Computed properties of Ag2MgGeS4 (Aem2)

This crystal was derived from Ag2ZnGeS4 (I-4) by replacing Zn by Mg, then rearranging the Mg and Ag atoms into a pattern of space group Aem2.

How was it computed?
The geometry is from PBEsol (VASP, 500 eV cutoff) under symmetry constraints. Single-point runs followed with the hybrid HSE06 (VASP). Values from the machine-learned potential MACE-MPA-0+D3(BJ) follow a separate relaxation.

Computing times, on virtual CPUs of a shared server
Method | k-points | One run
PBEsol (VASP) | 4×4×3 | 3.9 min on 2 CPUs
HSE06 (VASP) | 2×2×2 | 5.2 min on 6 CPUs
MACE-MPA-0+D3(BJ) | n/a | under 1 s on 1 CPU
One run is the wall time to compute the 16-atom cell from scratch, at fixed geometry with those k-points, plus any analysis of its bands, orbitals and charges, which differs between methods.

The formation energy's elemental references include the S8 molecule.

What does the calculation predict?
Property | Method and value
Band gap (eV) | PBEsol gives 0.74, HSE06 gives 1.91
Formation energy (eV/atom) | PBEsol gives −0.535, MACE-MPA-0+D3(BJ) gives −0.588
Volume per atom (Å³) | PBEsol gives 21.78, MACE-MPA-0+D3(BJ) gives 22.03
Bulk modulus (GPa) | MACE-MPA-0+D3(BJ) gives 59

In PBEsol the gap is nearly direct in this ordered cell; the valence edge is mainly S p and Ag d.

What is known of its stability?
At 0 K, MACE-MPA-0+D3(BJ) finds no imaginary vibration in a supercell of 64 atoms. In PBEsol another ordering, of space group C2, lies 10 meV/atom lower.

Where are the atoms?
data_Ag2MgGeS4
_symmetry_space_group_name_H-M 'Aem2'
_symmetry_Int_Tables_number 39
_cell_length_a 7.965
_cell_length_b 8.02
_cell_length_c 10.911
_cell_angle_alpha 90
_cell_angle_beta 90
_cell_angle_gamma 90
loop_
_atom_site_label
_atom_site_fract_x
_atom_site_fract_y
_atom_site_fract_z
S1 0.2472 0.0217 0.6318
S2 0.0213 0.25 0.8728
S3 0.5203 0.25 0.3654
Mg1 0 0 0.0024
Ag1 0.5 0 0.4977
Ge1 0.7457 0.25 0.2499
Ag2 0.2499 0.25 0.2481